Crystal record: PbSi5C6 (Pmm2)

This crystal was modelled from SnSi5C6 (Pmm2; itself made from SiC by substitution) by replacing Sn by Pb.

Method
Our DFT code relaxed the cell in r2SCAN, with our DFT code's soft PAW datasets, plane waves to 500 eV, Gaussian smearing of 0.02 eV. A copy was also relaxed with the hybrid HSE06 (VASP).

Computing times, on virtual CPUs of a shared AMD EPYC server
Method | k-points | One run
r2SCAN (our DFT code) | 8×3×6 | 43 s on 1 CPU
GLLB-SC (GPAW) | 8×3×6 | not given
HISS (our DFT code) | 5×2×4 | 60 s on 1 CPU
HSE06 (VASP) | 5×2×4 | not given
One run is the wall time to compute the 12-atom cell from scratch, at fixed geometry with those k-points, plus any analysis of its bands, orbitals and charges, which differs between methods. Semilocal runs correct the energies, forces and stresses of HISS (our DFT code) and HSE06 (VASP) for a coarse k-mesh, and a single run's time leaves them out.

Spin-orbit coupling is left out of the properties listed below, though the crystal holds Pb. The formation energy's elemental references include diamond-cubic C. For the thermal conductivity, force constants were fitted to randomly displaced supercells, with k-meshes of their own, for the phonons' Boltzmann equation with three-phonon, four-phonon and isotope scattering. The crystal is perfect, ordered and at its 0 K volume, and conduction and scattering by electrons are left out. With r2SCAN or PBEsol, half of about 90 measured crystals came within a fifth and nine in ten within a factor of 2, not counting the softest and most anharmonic, for which no value is given. A random alloy can conduct several times less than an ordered one, and tens of times less if its masses differ widely. A learned potential lacks long-range dipole forces, and is typically 10 to 25% from DFT. The HSE06 k-mesh is coarse, which can put its gap about 0.05 eV off.

Structure
The crystal is orthorhombic (Pmm2). Its primitive cell in extended XYZ format, in Å:
12
Lattice="3.1689 0 0 0 9.5869 0 0 0 4.4998" pbc="T T T"
C 0 0 4.119
C 1.584 7.726 2.344
C 0 6.346 0.05
C 1.584 4.793 2.289
C 0 3.241 0.05
C 1.584 1.861 2.344
Si 0 7.868 3.366
Si 1.584 6.302 1.149
Si 0 4.793 3.398
Si 1.584 3.285 1.149
Si 0 1.719 3.366
Pb 1.584 0 1.127

Properties
Band gap (eV): r2SCAN gives 1.04, HSE06 gives 1.52
Formation energy (eV/atom): r2SCAN gives 0.019, HSE06 gives 0.075
Volume per atom (Å³): r2SCAN gives 11.39, HSE06 gives 11.28
Mean lattice thermal conductivity at 300 K (W/(m K)): r2SCAN gives 120

In r2SCAN the gap is nearly direct; the valence edge is mainly C p; the conduction edge is mainly Si p and C s. Local-orbital PBEsol in the program PySCF disagrees on the band gap, giving 0.61 eV. The hybrid HISS in our DFT code disagrees on the band gap, giving 1.93 eV. The cohesive energies that follow leave out zero-point motion and spin-orbit coupling. Auxiliary-field quantum Monte Carlo (AFQMC, in our DFT code with VASP) gives a cohesive energy of 6.02 ± 0.07 eV/atom at the r2SCAN geometry, while PBEsol gives 6.37, r2SCAN gives 5.90, Hartree-Fock gives 3.92 and the RPA on Hartree-Fock's orbitals gives 5.59.

Stability
At 0 K, r2SCAN finds no imaginary vibration at the zone centre.